Computed properties of Ta2P2SO (P-1)

This crystal was derived from TaNO (P21/c) by replacing 50% of the O by S in an ordered pattern, then replacing N by P.

How was it computed?
PBEsol: plane-wave DFT (VASP), gave the structure
MACE-MPA-0: machine-learned potential, relaxed for itself

Computing times, on virtual CPUs of a shared Intel Xeon server
Method | k-points | One run
PBEsol (VASP) | 7×6×6 | 2.1 min on 8 CPUs
r2SCAN (VASP) | 7×6×6 | 5.2 min on 8 CPUs
HSE06 (VASP) | 4×4×4 | 77 min on 16 CPUs
MACE-MPA-0 | n/a | under 1 s on 1 CPU
One run is the wall time to compute the 12-atom cell from scratch, at fixed geometry with those k-points, plus any analysis of its bands, orbitals and charges, which differs between methods.

An atom moved by 1.0 Å as the cell relaxed, so its bonds may not be those that it was built with. The cell's proportions changed by 52% as it relaxed. The formation energy's elemental references include orthorhombic P and the S8 molecule. The density of states is a broadened average over interpolated bands, and can be 20% or more from the value at the Fermi level itself.

Where are the atoms?
The crystal is triclinic (P-1). Its primitive cell in extended XYZ format, in Å:
12
Lattice="0.8471 -5.8048 -0.0507 -4.5943 0.2334 -0.3688 -0.7712 0.6303 -6.8425" pbc="T T T"
P -3.253 0.373 -4.531
P -1.266 -5.314 -2.731
P -0.225 -5.077 -0.399
P -4.294 0.136 -6.863
S -1.043 -2.081 -4.246
S -3.475 -2.86 -3.016
O -3.194 -2.664 -6.023
O -1.325 -2.277 -1.239
Ta -4.65 -0.695 -2.521
Ta 0.132 -4.246 -4.741
Ta -2.507 -3.949 -1.07
Ta -2.011 -0.992 -6.192

What does the calculation predict?
Formation energy (eV/atom): PBEsol gives −1.097, MACE-MPA-0 gives −1.040
Volume per atom (Å³): PBEsol gives 14.98, MACE-MPA-0 gives 15.35
Bulk modulus (GPa): MACE-MPA-0 gives 136
Density of states within 0.4 eV of E_F (states/eV per atom): PBEsol gives 0.35

It has no band gap in PBEsol, and the states at the Fermi level are mainly Ta d.

What is known of its stability?
At 0 K, MACE-MPA-0 finds no imaginary vibration in a supercell of 24 atoms.